Computed properties of Zr2Ni2Ga (Cmmm)

Zr2Ni2Ga was built from Ti2Ni2Ga (Cmmm) by replacing Ti by Zr.

The DFT code relaxed the cell in r2SCAN, with the DFT code's soft PAW datasets, plane waves to 500 eV, Gaussian smearing of 0.1 eV. A copy was also relaxed with PBEsol.

Computing times, on virtual CPUs of a shared AMD EPYC server
Method | k-points | One run
r2SCAN | 10×10×13 | 88 s on 1 CPU
PBEsol | 10×10×13 | 52 s on 1 CPU
r2SCAN (second run) | 10×10×13 | 1.7 min on 2 CPUs
HSE06 | 8×8×11 | 38 s on 8 CPUs
One run is the wall time to compute the 5-atom cell from scratch, at fixed geometry with those k-points, plus any analysis of its bands, orbitals and charges, which differs between methods.

The properties listed below are for a state with no moment on Ni. The plasma energy is the unscreened one, from the bands' slopes on the Fermi surface, which was sampled on a fine grid of its own, and not on the k-mesh. It is not the plasmon's energy, which is shifted by transitions between bands. Among metals that have been measured, Drude fits to optical data mostly come within 10% of such values for simple and noble metals. They are up to about 40% lower for transition metals and their compounds, and lower still for strongly correlated ones. The mean over directions is a root mean square. The product ρλ of resistivity and mean free path follows from the Fermi surface alone, which was sampled on a fine grid of its own, and not on the k-mesh. It assumes one mean free path λ for all electrons, and gives neither ρ nor λ by itself. The smaller it is, the less resistivity a thin film's or wire's surfaces add. As a guide to real films it is rough: among metals that have been measured, fits to resistivity against thickness match it for some, and are larger for most, at times tenfold. The mean over directions is a harmonic one.

The crystal is orthorhombic (Cmmm). Its primitive cell in JSON:
{"lattice_angstrom": [[1.953, -6.3989, 0.0], [1.953, 6.3989, 0.0], [0.0, 0.0, 3.2602]], "species": ["Zr", "Zr", "Ni", "Ni", "Ga"], "fractional": [[0.8653, 0.1347, 0.0], [0.1347, 0.8653, 0.0], [0.6919, 0.3081, 0.5], [0.3081, 0.6919, 0.5], [0.5, 0.5, 0.5]]}

At 0 K, PBEsol finds an imaginary vibration in a supercell of 400 atoms, which may only come from too few k-points.

Method | Formation energy (eV/atom) | Volume per atom (Å³) | Drude plasma energy (mean over directions), in eV | Resistivity times mean free path, ρλ (mean over directions), in 10⁻¹⁶ Ω m²
r2SCAN | −0.555 | 16.30 | 4.65 | 9.90
PBEsol | −0.568 | 15.91 | 4.56 | 9.58

It has no band gap in r2SCAN, and the states at the Fermi level are mainly Zr d and Ni d. It has none in HSE06 either.